Trigonal Ta2Nb3N5 from first principles

The starting structure is that of NbN (Fm-3m), with 2/5 of the Nb replaced by Ta in one ordered arrangement.

The geometry is from r2SCAN (our DFT code, 500 eV cutoff) under symmetry constraints. Values from PBE (our DFT code) and the machine-learned potential PET-MAD-S 1.6 follow a separate relaxation.

Computing times, on virtual CPUs of a shared Intel Xeon (Granite Rapids) server
Method | k-points | One run
r2SCAN (our DFT code) | 12×12×12 | 3.5 min on 2 CPUs
r2SCAN (VASP) | 12×12×12 | not given
PBE (our DFT code) | 12×12×12 | 3.8 min on 1 CPU
r2SCAN+D3(BJ)-ATM (our DFT code) | 12×12×12 | 3.4 min on 2 CPUs
PET-MAD-S 1.6 | n/a | under 1 s on 1 CPU
One run is the wall time to compute the 10-atom cell from scratch, at fixed geometry with those k-points, plus any analysis of its bands, orbitals and charges, which differs between methods.

A machine-learned potential finds that this structure, once disturbed, distorts and gains at least 76 meV per atom. The density of states is a broadened average over interpolated bands, and can be 20% or more from the value at the Fermi level itself.

The crystal is trigonal, R-3m (No. 166, hexagonal axes), with a = 3.122 Å, c = 38.024 Å. Its sites are N 6c (0, 0, 0.1999), 6c (0, 0, 0.3983), 3a (0, 0, 0); Nb 6c (0, 0, 0.1003), 3b (0, 0, 1/2); Ta 6c (0, 0, 0.3004).

Method | Formation energy (eV/atom) | Volume per atom (Å³) | Bulk modulus (GPa) | Density of states at E_F (states/eV per atom)
r2SCAN | −1.057 | 10.70 | n/a | 0.40
PBE | −0.912 | 10.80 | n/a | 0.42
PET-MAD-S 1.6 | −1.081 | 10.77 | 246 | n/a

It has no band gap in r2SCAN, and the states at the Fermi level are mainly Nb d and Ta d.

At 0 K, PET-MAD-S 1.6 finds it unstable, with imaginary vibration in a supercell of 40 atoms (down to 276i cm⁻¹).